Computed properties of BaSr2Ca3 (P4/mmm)

The starting structure is a calculated one from the Alexandria database (agm003410189).

How was it computed?
The geometry is from PBEsol (420 eV cutoff) under symmetry constraints. Values from the hybrid HSE06 and r2SCAN follow a separate relaxation.

Computing times, on virtual CPUs of a shared AMD EPYC server
Method | k-points | One run
PBEsol | 8×8×3 | 33 s on 1 CPU
r2SCAN | 8×8×3 | 23 s on 1 CPU
HSE06 | 7×7×3 | 45 s on 6 CPUs
One run is the wall time to compute the 6-atom cell from scratch, at fixed geometry with those k-points, plus any analysis of its bands, orbitals and charges, which differs between methods.

HSE06 tends to make a metal's bands too wide and its moments too large, so a GGA is often nearer to measurement. The density of states is a broadened average over interpolated bands, and can be 20% or more from the value at the Fermi level itself. The k-mesh alone can make changes of about 3% in the density of states, so its trend here is hardly resolved.

Where are the atoms?
Tetragonal, P4/mmm (No. 123), with a = 4.591 Å, c = 13.355 Å
Ca 1d (1/2, 1/2, 1/2), 2h (1/2, 1/2, 0.1742)
Sr 2g (0, 0, 0.3360)
Ba 1a (0, 0, 0)

What does the calculation predict?
Property | Method and value
Formation energy (eV/atom) | PBEsol gives 0.025, HSE06 gives 0.031, r2SCAN gives 0.033
Volume per atom (Å³) | PBEsol gives 46.91, HSE06 gives 52.26, r2SCAN gives 51.14
Bulk modulus (GPa) | PBEsol gives 14
Density of states at E_F (states/eV per atom) | PBEsol gives 1.45, HSE06 gives 1.16, r2SCAN gives 1.42
Shear modulus (GPa) | PBEsol gives 5
Highest phonon at Γ (cm⁻¹) | PBEsol gives 139, HSE06 gives 133, r2SCAN gives 138

It has no band gap in PBEsol. It has none in HSE06 either. The machine-learned potential PET-OMat-S has no result, as it relaxes the crystal to another structure.

What is known of its stability?
At 0 K, PBEsol finds no imaginary vibration at the zone centre, though r2SCAN finds almost no stiffness against one strain. In PBEsol it is unstable against its elements.